Tetragonal ZrWC2 from first principles

This crystal was built from ZrTaC2 (P4/mmm; itself made from TaC by substitution) by replacing Ta by W.

Our DFT code relaxed the cell in PBEsol, with our DFT code's soft PAW datasets, plane waves to 420 eV, Gaussian smearing of 0.1 eV. A copy was also relaxed with the machine-learned potential PET-OMat-S, r2SCAN (our DFT code) and PBE (Quantum ESPRESSO).

Computing times, on virtual CPUs of a shared Intel Xeon (Granite Rapids) server
Method | k-points | One run
PBEsol (our DFT code) | 12×12×9 | 16 s on 1 CPU
PBE (Quantum ESPRESSO) | 12×12×9 | not given
r2SCAN (our DFT code) | 12×12×9 | 18 s on 1 CPU
PET-OMat-S | n/a | 1 s on 1 CPU
One run is the wall time to compute the 4-atom cell from scratch, at fixed geometry with those k-points, plus any analysis of its bands, orbitals and charges, which differs between methods.

A machine-learned potential finds that this structure, once disturbed, distorts and gains at least 9 meV per atom. The density of states is a broadened average over interpolated bands, and can be 20% or more from the value at the Fermi level itself. PBEsol: This metal's shear constants change too much with the k-mesh or smearing to give. The formation energy's elemental references include diamond-cubic C. The Fermi velocity is from interpolated bands, which at times puts it 10 to 20% too low.

The crystal is tetragonal (P4/mmm). Its primitive cell in POSCAR format:
ZrWC2
1.0
3.1809 0 0
0 3.1809 0
0 0 4.449
C Zr W
2 1 1
Direct
0 0 0.5
0.5 0.5 0
0.5 0.5 0.5
0 0 0

Formation energy (eV/atom): PBEsol gives −0.385, PET-OMat-S gives −0.344, r2SCAN gives −0.408, PBE gives −0.357
Volume per atom (Å³): PBEsol gives 11.25, PET-OMat-S gives 11.56, r2SCAN gives 11.49, PBE gives 11.53
Bulk modulus (GPa): PBEsol gives 309, PET-OMat-S gives 273, r2SCAN gives 300
Density of states at E_F (states/eV per atom): PBEsol gives 0.36, r2SCAN gives 0.35, PBE gives 0.37
Highest phonon at Γ (cm⁻¹): PBEsol gives 700, PET-OMat-S gives 630
Mean Fermi velocity (10⁵ m/s): PBEsol gives 7.5, r2SCAN gives 7.7, PBE gives 7.3

It has no band gap in PBEsol, and the states at the Fermi level are mainly W d and Zr d.

At 0 K, PBEsol finds no imaginary vibration at the zone centre, though PET-OMat-S finds it unstable, with imaginary vibration in a supercell of 32 atoms (down to 111i cm⁻¹).